Relaxed structures: SiC

The amount of Fe in SiC was varied, by putting it in place of one Si atom (site 1 of 4) in cells of 64 and 16 atoms. In each cell the atoms and the lattice relaxed.

Fe substituting for Si (site 1 of 4) in SiC (P63mc), 3.12% Fe, relaxed in HSE06 (VASP):
{"group": "P3m1", "cell": {"a": 6.146, "c": 20.098}, "sites": [["C", "1a", 0, 0, 0.0948], ["C", "1a", 0, 0, 0.5938], ["C", "1b", "1/3", "2/3", 0.3442], ["C", "1b", "1/3", "2/3", 0.7185], ["C", "1b", "1/3", "2/3", 0.969], ["C", "1c", "2/3", "1/3", 0.2188], ["C", "1c", "2/3", "1/3", 0.4689], ["C", "1c", "2/3", "1/3", 0.8441], ["C", "3d", 0.0003, 0.5002, 0.0942], ["C", "3d", 0.1667, 0.3333, 0.4689], ["C", "3d", 0.1667, 0.3334, 0.2189], ["C", "3d", 0.1668, 0.3337, 0.8439], ["C", "3d", 0.3333, 0.1667, 0.7186], ["C", "3d", 0.3333, 0.1667, 0.3441], ["C", "3d", 0.3353, 0.1676, 0.9688], ["C", "3d", 0.5, 0, 0.5937], ["Fe", "1a", 0, 0, 0.0003], ["Si", "1a", 0, 0, 0.5], ["Si", "1b", "1/3", "2/3", 0.2502], ["Si", "1b", "1/3", "2/3", 0.6248], ["Si", "1b", "1/3", "2/3", 0.8752], ["Si", "1c", "2/3", "1/3", 0.125], ["Si", "1c", "2/3", "1/3", 0.3751], ["Si", "1c", "2/3", "1/3", 0.7499], ["Si", "3d", 0.0023, 0.5012, 0.0007], ["Si", "3d", 0.1666, 0.3333, 0.3752], ["Si", "3d", 0.1668, 0.3336, 0.7499], ["Si", "3d", 0.167, 0.334, 0.125], ["Si", "3d", 0.3321, 0.1661, 0.8749], ["Si", "3d", 0.3333, 0.1667, 0.2501], ["Si", "3d", 0.3334, 0.1667, 0.6249], ["Si", "3d", 0.5, 0, 0.5]]}

Fe substituting for Si (site 1 of 4) in SiC (P63mc), 3.12% Fe, relaxed in PBEsol (VASP):
{"group": "P3m1", "cell": {"a": 6.163, "c": 20.152}, "sites": [["C", "1a", 0, 0, 0.0945], ["C", "1a", 0, 0, 0.5938], ["C", "1b", "1/3", "2/3", 0.3441], ["C", "1b", "1/3", "2/3", 0.7185], ["C", "1b", "1/3", "2/3", 0.9689], ["C", "1c", "2/3", "1/3", 0.2187], ["C", "1c", "2/3", "1/3", 0.4688], ["C", "1c", "2/3", "1/3", 0.8444], ["C", "3d", 0.0002, 0.5001, 0.0941], ["C", "3d", 0.1666, 0.3332, 0.2188], ["C", "3d", 0.1667, 0.3333, 0.4689], ["C", "3d", 0.1669, 0.3338, 0.8439], ["C", "3d", 0.333, 0.1665, 0.969], ["C", "3d", 0.3333, 0.1667, 0.3441], ["C", "3d", 0.3334, 0.1667, 0.7187], ["C", "3d", 0.5, 0, 0.5938], ["Fe", "1a", 0, 0, 0.0005], ["Si", "1a", 0, 0, 0.5], ["Si", "1b", "1/3", "2/3", 0.2501], ["Si", "1b", "1/3", "2/3", 0.6248], ["Si", "1b", "1/3", "2/3", 0.8752], ["Si", "1c", "2/3", "1/3", 0.125], ["Si", "1c", "2/3", "1/3", 0.3751], ["Si", "1c", "2/3", "1/3", 0.7501], ["Si", "3d", 0.003, 0.5015, 0.0008], ["Si", "3d", 0.1666, 0.3333, 0.3751], ["Si", "3d", 0.1668, 0.3337, 0.7499], ["Si", "3d", 0.167, 0.3339, 0.1248], ["Si", "3d", 0.3315, 0.1657, 0.875], ["Si", "3d", 0.3333, 0.1667, 0.2501], ["Si", "3d", 0.3334, 0.1667, 0.6249], ["Si", "3d", 0.5, 0, 0.5]]}

Fe substituting for Si (site 1 of 4) in SiC (P63mc), 3.12% Fe, relaxed in r2SCAN (VASP):
{"group": "P3m1", "cell": {"a": 6.158, "c": 20.142}, "sites": [["C", "1a", 0, 0, 0.0951], ["C", "1a", 0, 0, 0.5938], ["C", "1b", "1/3", "2/3", 0.3442], ["C", "1b", "1/3", "2/3", 0.7185], ["C", "1b", "1/3", "2/3", 0.9689], ["C", "1c", "2/3", "1/3", 0.2187], ["C", "1c", "2/3", "1/3", 0.4689], ["C", "1c", "2/3", "1/3", 0.844], ["C", "3d", 0.0003, 0.5001, 0.0941], ["C", "3d", 0.1667, 0.3333, 0.4689], ["C", "3d", 0.1667, 0.3334, 0.2189], ["C", "3d", 0.1668, 0.3337, 0.8438], ["C", "3d", 0.3333, 0.1667, 0.7186], ["C", "3d", 0.3334, 0.1667, 0.3441], ["C", "3d", 0.3355, 0.1678, 0.9687], ["C", "3d", 0.5, 0, 0.5937], ["Fe", "1a", 0, 0, 0.0004], ["Si", "1a", 0, 0, 0.5], ["Si", "1b", "1/3", "2/3", 0.2502], ["Si", "1b", "1/3", "2/3", 0.6248], ["Si", "1b", "1/3", "2/3", 0.8752], ["Si", "1c", "2/3", "1/3", 0.125], ["Si", "1c", "2/3", "1/3", 0.3752], ["Si", "1c", "2/3", "1/3", 0.7499], ["Si", "3d", 0.0025, 0.5013, 0.0007], ["Si", "3d", 0.1666, 0.3333, 0.3752], ["Si", "3d", 0.1668, 0.3336, 0.7499], ["Si", "3d", 0.167, 0.334, 0.125], ["Si", "3d", 0.332, 0.166, 0.8749], ["Si", "3d", 0.3333, 0.1667, 0.6249], ["Si", "3d", 0.3334, 0.1667, 0.2501], ["Si", "3d", 0.5, 0, 0.5]]}

Fe substituting for Si (site 1 of 4) in SiC (P63mc), 12.5% Fe, relaxed in HSE06 (VASP):
16
Lattice="3.0667 0 0 -1.5333 2.6558 0 0 0 20.1171" pbc="T T T"
Fe 0 0 0.02
C 0 0 1.927
Si 0 1.771 2.506
C 0 1.771 4.408
Si 1.533 0.885 5.029
C 1.533 0.885 6.924
Si 0 1.771 7.543
C 0 1.771 9.431
Si 0 0 10.053
C 0 0 11.942
Si 1.533 0.885 12.564
C 1.533 0.885 14.452
Si 0 1.771 15.079
C 0 1.771 16.972
Si 1.533 0.885 17.595
C 1.533 0.885 19.503

Fe substituting for Si (site 1 of 4) in SiC (P63mc), 12.5% Fe, relaxed in PBEsol (VASP):
16
Lattice="3.0703 0 0 -1.5352 2.659 0 0 0 20.1397" pbc="T T T"
Fe 0 0 0.002
C 0 0 1.92
Si 0 1.773 2.492
C 0 1.773 4.4
Si 1.535 0.886 5.024
C 1.535 0.886 6.924
Si 0 1.773 7.546
C 0 1.773 9.44
Si 0 0 10.064
C 0 0 11.96
Si 1.535 0.886 12.583
C 1.535 0.886 14.478
Si 0 1.773 15.107
C 0 1.773 17.005
Si 1.535 0.886 17.633
C 1.535 0.886 19.544

Fe substituting for Si (site 1 of 4) in SiC (P63mc), 12.5% Fe, relaxed in r2SCAN (VASP):
16
Lattice="3.0696 0 0 -1.5348 2.6584 0 0 0 20.1568" pbc="T T T"
Fe 0 0 0.007
C 0 0 1.935
Si 0 1.772 2.507
C 0 1.772 4.415
Si 1.535 0.886 5.038
C 1.535 0.886 6.937
Si 0 1.772 7.557
C 0 1.772 9.451
Si 0 0 10.073
C 0 0 11.968
Si 1.535 0.886 12.589
C 1.535 0.886 14.483
Si 0 1.772 15.111
C 0 1.772 17.009
Si 1.535 0.886 17.634
C 1.535 0.886 19.542
